Relaxed structures: BaCaZnIn

Films of BaCaZnIn with (110) faces were cut to different thicknesses. Each has the bulk's composition, and bare surfaces. The in-plane lattice was held at the bulk's, and all atoms relaxed.

BaCaZnIn (F-43m), relaxed in PBEsol:
{"group": "F-43m", "cell": {"a": 7.848}, "sites": [["Ba", "4a", 0, 0, 0], ["Ca", "4b", 0, 0, 0.5], ["In", "4d", 0.25, 0.25, 0.75], ["Zn", "4c", 0.25, 0.25, 0.25]]}

The (110) surface of BaCaZnIn (F-43m), 5.5 Å film, relaxed in PBEsol:
8
Lattice="7.8479 0 0 0 5.5493 0 0 0 15.7744" pbc="T T F"
Ba 3.887 2.775 5.818
In 1.468 0 6.766
Zn 6.425 0 6.985
Ca 7.84 2.775 7.114
Ca 3.916 0 8.66
Zn 2.501 2.775 8.789
In 5.392 2.775 9.009
Ba 7.811 0 9.956

The (110) surface of BaCaZnIn (F-43m), 5.5 Å film, relaxed in r2SCAN:
8
Lattice="7.9829 0 0 0 5.6447 0 0 0 15.7744" pbc="T T F"
Ba 3.937 2.822 5.781
In 1.465 0 6.749
Zn 6.571 0 6.926
Ca 0.001 2.822 7.169
Ca 3.993 0 8.606
Zn 2.579 2.822 8.849
In 5.457 2.822 9.025
Ba 7.928 0 9.993

The (110) surface of BaCaZnIn (F-43m), 8.3 Å film, relaxed in PBEsol:
12
Lattice="7.8479 0 0 0 5.5493 0 0 0 18.5488" pbc="T T F"
Ba 3.923 2.775 6.278
In 1.88 0 6.513
Ca 0.064 2.775 6.769
Zn 5.882 0 6.869
Ba 0.055 0 9.274
Ca 3.843 0 9.274
Zn 2.223 2.775 9.274
In 5.695 2.775 9.274
Zn 5.882 0 11.68
Ca 0.064 2.775 11.78
In 1.88 0 12.036
Ba 3.923 2.775 12.271

The (110) surface of BaCaZnIn (F-43m), 8.3 Å film, relaxed in r2SCAN:
12
Lattice="7.9829 0 0 0 5.6447 0 0 0 18.5488" pbc="T T F"
Ba 3.982 2.822 6.204
In 1.878 0 6.447
Zn 6.008 0 6.812
Ca 0.081 2.822 6.765
Ba 0.046 0 9.274
Ca 3.906 0 9.274
Zn 2.313 2.822 9.274
In 5.759 2.822 9.274
Zn 6.008 0 11.737
Ca 0.081 2.822 11.784
In 1.878 0 12.102
Ba 3.982 2.822 12.345

The (110) surface of BaCaZnIn (F-43m), 11.1 Å film, relaxed in PBEsol:
16
Lattice="7.8479 0 0 0 5.5493 0 0 0 21.3232" pbc="T T F"
Ba 3.948 2.775 6.114
In 1.883 0 6.609
Ca 0.053 2.775 6.682
Zn 5.931 0 6.893
Zn 2.221 2.775 8.945
In 5.692 2.775 9.017
Ca 3.844 0 9.291
Ba 7.82 0 9.423
Ba 3.896 2.775 11.9
Ca 7.768 2.775 12.032
In 1.768 0 12.306
Zn 6.145 0 12.378
Zn 2.007 2.775 14.431
Ca 3.977 0 14.641
In 5.807 2.775 14.714
Ba 0.024 0 15.209

The (110) surface of BaCaZnIn (F-43m), 13.9 Å film, relaxed in PBEsol:
20
Lattice="7.8479 0 0 0 5.5493 0 0 0 24.0976" pbc="T T F"
Ba 3.914 2.775 6.184
In 1.782 0 6.543
Ca 0.067 2.775 6.712
Zn 6.045 0 6.888
Zn 2.151 2.775 9.106
In 5.74 2.775 9.1
Ca 3.85 0 9.174
Ba 7.833 0 9.474
In 2.131 0 12.049
Zn 5.678 0 12.049
Ca 0.04 2.775 12.049
Ba 3.943 2.775 12.049
Ba 7.833 0 14.623
Ca 3.85 0 14.924
Zn 2.151 2.775 14.991
In 5.74 2.775 14.998
Zn 6.045 0 17.209
Ca 0.067 2.775 17.386
In 1.782 0 17.554
Ba 3.914 2.775 17.914

The (110) surface of BaCaZnIn (F-43m), 13.9 Å film, relaxed in r2SCAN:
20
Lattice="7.9829 0 0 0 5.6447 0 0 0 24.0976" pbc="T T F"
Ba 3.968 2.822 6.029
In 1.745 0 6.418
Ca 0.088 2.822 6.71
Zn 6.25 0 6.779
Ca 3.893 0 9.048
Zn 2.282 2.822 9.047
In 5.767 2.822 9.021
Ba 7.948 0 9.464
In 2.211 0 12.049
Zn 5.679 0 12.049
Ca 0.057 2.822 12.049
Ba 4.011 2.822 12.049
Ba 7.948 0 14.634
Ca 3.893 0 15.05
Zn 2.282 2.822 15.051
In 5.767 2.822 15.077
Zn 6.25 0 17.319
Ca 0.088 2.822 17.388
In 1.745 0 17.68
Ba 3.968 2.822 18.069
